Relaxed structures: IrNi2AgO6

In IrNi2AgO6, every Ni atom was replaced by Pd or Pt. Each began in the structure of IrNi2AgO6, and the atoms and the lattice relaxed within its symmetry.

IrNi2AgO6 (R3), spin-polarized, relaxed in r2SCAN+rVV10 (doubtful):
{"group": "R3", "cell": {"a": 5.119, "c": 13.847}, "sites": [["Ag", "3a", 0, 0, 0.0018], ["Ir", "3a", 0, 0, 0.4869], ["Ni", "3a", 0, 0, 0.2867], ["Ni", "3a", 0, 0, 0.7974], ["O", "9b", 0.0002, 0.3253, 0.8844], ["O", "9b", 0.0256, 0.6237, 0.0614]]}

IrPd2AgO6 (R3), relaxed in PBEsol:
{"group": "R3", "cell": {"a": 5.268, "c": 14.487}, "sites": [["Ag", "3a", 0, 0, 0.9937], ["Ir", "3a", 0, 0, 0.517], ["O", "9b", 0.0035, 0.3519, 0.7843], ["O", "9b", 0.0667, 0.7056, 0.27], ["Pd", "3a", 0, 0, 0.1997], ["Pd", "3a", 0, 0, 0.7165]]}

IrPd2AgO6 (R3), relaxed in r2SCAN+rVV10:
{"group": "R3", "cell": {"a": 5.276, "c": 14.45}, "sites": [["Ag", "3a", 0, 0, 0.9916], ["Ir", "3a", 0, 0, 0.5172], ["O", "9b", 0.0043, 0.3498, 0.7846], ["O", "9b", 0.0693, 0.71, 0.2703], ["Pd", "3a", 0, 0, 0.1996], ["Pd", "3a", 0, 0, 0.7168]]}

IrPt2AgO6 (R3), relaxed in PBEsol:
{"group": "R3", "cell": {"a": 5.346, "c": 14.138}, "sites": [["Ag", "3a", 0, 0, 0.0176], ["Ir", "3a", 0, 0, 0.4834], ["O", "9b", 0.0169, 0.3466, 0.5486], ["O", "9b", 0.0289, 0.6242, 0.0613], ["Pt", "3a", 0, 0, 0.2813], ["Pt", "3a", 0, 0, 0.798]]}

IrPt2AgO6 (R3), relaxed in r2SCAN+rVV10:
{"group": "R3", "cell": {"a": 5.369, "c": 13.943}, "sites": [["Ag", "3a", 0, 0, 0.9771], ["Ir", "3a", 0, 0, 0.5158], ["O", "9b", 0.0182, 0.3477, 0.7851], ["O", "9b", 0.075, 0.7129, 0.2733], ["Pt", "3a", 0, 0, 0.2031], ["Pt", "3a", 0, 0, 0.7188]]}

IrPd2AgO6 (R3), held on the lattice of IrNi2AgO6, relaxed in r2SCAN:
{"group": "R3", "cell": {"a": 5.136, "c": 13.938}, "sites": [["Ag", "3a", 0, 0, 0.0104], ["Ir", "3a", 0, 0, 0.4838], ["O", "9b", 0.0176, 0.3421, 0.551], ["O", "9b", 0.0231, 0.6222, 0.0598], ["Pd", "3a", 0, 0, 0.2837], ["Pd", "3a", 0, 0, 0.7998]]}

IrPd2AgO6 (R3), held on the lattice of IrNi2AgO6, relaxed in PBEsol:
{"group": "R3", "cell": {"a": 5.076, "c": 13.884}, "sites": [["Ag", "3a", 0, 0, 0.0083], ["Ir", "3a", 0, 0, 0.484], ["O", "9b", 0.0198, 0.3423, 0.5521], ["O", "9b", 0.0235, 0.6259, 0.0593], ["Pd", "3a", 0, 0, 0.2841], ["Pd", "3a", 0, 0, 0.7997]]}

IrPd2AgO6 (R3), held on the lattice of IrNi2AgO6, relaxed in r2SCAN+rVV10:
{"group": "R3", "cell": {"a": 5.12, "c": 13.841}, "sites": [["Ag", "3a", 0, 0, 0.9883], ["Ir", "3a", 0, 0, 0.5161], ["O", "9b", 0.0088, 0.3238, 0.1152], ["O", "9b", 0.0678, 0.7119, 0.2743], ["Pd", "3a", 0, 0, 0.2003], ["Pd", "3a", 0, 0, 0.7167]]}
